Relaxed structures: TaNb4CN4

In TaNb4CN4, every Nb atom was replaced by Mo or W. Each began in the structure of TaNb4CN4, and the atoms and the lattice relaxed within its symmetry.

TaMo4CN4 (P-6m2), held on the lattice of TaNb4CN4, relaxed in PBE (GPAW):
{"group": "P-6m2", "cell": {"a": 2.972, "c": 14.375}, "sites": [["C", "1a", 0, 0, 0], ["Mo", "2h", "1/3", "2/3", 0.0987], ["Mo", "2h", "1/3", "2/3", 0.2979], ["N", "2g", 0, 0, 0.2002], ["N", "2g", 0, 0, 0.3996], ["Ta", "1d", "1/3", "2/3", 0.5]]}
